Relaxed structures: PrO2

Hydrostatic pressure was applied to PrO2. The atoms and the lattice relaxed at each pressure.

PrO2 (Fm-3m), spin-polarized, unstable to distortion according to a learned potential, relaxed in PBEsol (VASP):
{"group": "Fm-3m", "cell": {"a": 5.357}, "sites": [["O", "8c", 0.25, 0.25, 0.25], ["Pr", "4a", 0, 0, 0]]}

PrO2 (Fm-3m), spin-polarized, unstable to distortion according to a learned potential, relaxed in PBEsol+U (our DFT code):
{"group": "Fm-3m", "cell": {"a": 5.439}, "sites": [["O", "8c", 0.25, 0.25, 0.25], ["Pr", "4a", 0, 0, 0]]}

PrO2 (Fm-3m), spin-polarized, unstable to distortion according to a learned potential, relaxed in r2SCAN (our DFT code):
{"group": "Fm-3m", "cell": {"a": 5.407}, "sites": [["O", "8c", 0.25, 0.25, 0.25], ["Pr", "4a", 0, 0, 0]]}

PrO2 (Fm-3m), at 4 GPa, spin-polarized, relaxed in PBEsol (VASP):
{"group": "Fm-3m", "cell": {"a": 5.32}, "sites": [["O", "8c", 0.25, 0.25, 0.25], ["Pr", "4a", 0, 0, 0]]}

PrO2 (Fm-3m), at 4 GPa, spin-polarized, relaxed in PBEsol+U (our DFT code):
{"group": "Fm-3m", "cell": {"a": 5.394}, "sites": [["O", "8c", 0.25, 0.25, 0.25], ["Pr", "4a", 0, 0, 0]]}

PrO2 (Fm-3m), at 4 GPa, spin-polarized, relaxed in r2SCAN (our DFT code):
{"group": "Fm-3m", "cell": {"a": 5.368}, "sites": [["O", "8c", 0.25, 0.25, 0.25], ["Pr", "4a", 0, 0, 0]]}

PrO2 (Fm-3m), at 8 GPa, spin-polarized, relaxed in PBEsol (VASP):
{"group": "Fm-3m", "cell": {"a": 5.287}, "sites": [["O", "8c", 0.25, 0.25, 0.25], ["Pr", "4a", 0, 0, 0]]}

PrO2 (Fm-3m), at 8 GPa, spin-polarized, relaxed in PBEsol+U (our DFT code):
{"group": "Fm-3m", "cell": {"a": 5.355}, "sites": [["O", "8c", 0.25, 0.25, 0.25], ["Pr", "4a", 0, 0, 0]]}

PrO2 (Fm-3m), at 8 GPa, spin-polarized, relaxed in r2SCAN (our DFT code):
{"group": "Fm-3m", "cell": {"a": 5.333}, "sites": [["O", "8c", 0.25, 0.25, 0.25], ["Pr", "4a", 0, 0, 0]]}

PrO2 (Fm-3m), at 12 GPa, spin-polarized, relaxed in PBEsol (VASP):
{"group": "Fm-3m", "cell": {"a": 5.256}, "sites": [["O", "8c", 0.25, 0.25, 0.25], ["Pr", "4a", 0, 0, 0]]}

PrO2 (Fm-3m), at 12 GPa, spin-polarized, relaxed in PBEsol+U (our DFT code):
{"group": "Fm-3m", "cell": {"a": 5.319}, "sites": [["O", "8c", 0.25, 0.25, 0.25], ["Pr", "4a", 0, 0, 0]]}

PrO2 (Fm-3m), at 12 GPa, spin-polarized, relaxed in r2SCAN (our DFT code):
{"group": "Fm-3m", "cell": {"a": 5.302}, "sites": [["O", "8c", 0.25, 0.25, 0.25], ["Pr", "4a", 0, 0, 0]]}
